Crystal record: Mg2Au2Ga (Fdd2)

This crystal was modelled from Mg2Pd2Ga (Immm) by replacing Pd by Au, then relaxing it anew from a structure of space group Fdd2.

r2SCAN: meta-GGA DFT (VASP), gave the structure
PET-MAD-S 1.6: machine-learned potential, relaxed for itself
BEEF-vdW: plane-wave DFT (VASP), relaxed for itself

Computing times, on virtual CPUs of a shared Intel Xeon server
Method | k-points | One run
r2SCAN (VASP) | 8×8×8 | not given
r2SCAN (GPAW) | 8×8×8 | 14 min on 8 CPUs
BEEF-vdW (VASP) | 8×8×8 | not given
r2SCAN+D4 (VASP) | 8×8×8 | not given
PET-MAD-S 1.6 | n/a | under 1 s on 1 CPU
One run is the wall time to compute the 10-atom cell from scratch, at fixed geometry with those k-points, plus any analysis of its bands, orbitals and charges, which differs between methods.

BEEF-vdW is a GGA with nonlocal correlation for dispersion forces, fitted with surface chemistry in mind. The density of states is a broadened average over interpolated bands, and can be 20% or more from the value at the Fermi level itself.

Property | r2SCAN | PET-MAD-S 1.6 | BEEF-vdW
Formation energy (eV/atom) | −0.417 | −0.424 | −0.359
Volume per atom (Å³) | 18.49 | 18.57 | 19.39
Bulk modulus (GPa) | n/a | 68 | n/a
Density of states at E_F (states/eV per atom) | 0.30 | n/a | 0.34

It has no band gap in r2SCAN.

At 0 K, PET-MAD-S 1.6 finds no imaginary vibration in a supercell of 80 atoms. In r2SCAN another structure, of space group Immm, lies 30 meV/atom lower.

The crystal is orthorhombic, Fdd2 (No. 43), with a = 9.570 Å, b = 14.206 Å, c = 5.440 Å. Its sites are Mg 16b (0.174, 0.0502, 0.236); Ga 8a (0, 0, 0.823); Au 16b (0.182, 0.1278, 0.718).